Crystal record: La5AlO9 (R3)

This crystal was built from La5YO9 (R3; itself made from La2O3 by substitution) by replacing Y by Al.

How was it computed?
We optimised the atoms and lattice with plane-wave PBE in VASP, keeping the symmetry. We then ran the hybrid HSE06@PBE (GPAW) on the result. For comparison we relaxed it with the machine-learned potential SevenNet-l3i5+D3(BJ).

Computing times, on virtual CPUs of a shared server
Method | k-points | One run
PBE (VASP) | 5×5×5 | not given
HSE06@PBE (GPAW) | 3×3×3 | 12 min on 6 CPUs
SevenNet-l3i5+D3(BJ) | n/a | under 1 s on 1 CPU
One run is the wall time to compute the 15-atom cell from scratch, at fixed geometry with those k-points, plus any analysis of its bands, orbitals and charges, which differs between methods.

The HSE06@PBE k-mesh misses a band edge, which was reached by a step of 0.08 eV along the PBE bands.

Where are the atoms?
data_La5AlO9
_symmetry_space_group_name_H-M 'R3'
_symmetry_Int_Tables_number 146
_cell_length_a 6.566
_cell_length_b 6.566
_cell_length_c 19.386
_cell_angle_alpha 90
_cell_angle_beta 90
_cell_angle_gamma 120
loop_
_atom_site_label
_atom_site_fract_x
_atom_site_fract_y
_atom_site_fract_z
O1 0.3956 0.0601 0.2248
O2 0 0 0.4608
O3 0.0095 0.6262 0.0062
O4 0 0 0.7837
O5 0 0 0.1252
Al1 0 0 0.8771
La1 0.0062 0.3329 0.0752
La2 0 0 0.5837
La3 0 0 0.2508

What is known of its stability?
At 0 K, SevenNet-l3i5+D3(BJ) finds no imaginary vibration at the zone centre.

What does the calculation predict?
Property | PBE | HSE06@PBE | SevenNet-l3i5+D3(BJ)
Band gap (eV) | 3.92 | 5.97 | n/a
Formation energy (eV/atom) | −3.337 | n/a | −3.407
Volume per atom (Å³) | 16.08 | n/a | 15.67
Bulk modulus (GPa) | n/a | n/a | 101

In PBE the gap is direct; the valence edge is mainly O p; the conduction edge is mainly La d and La f.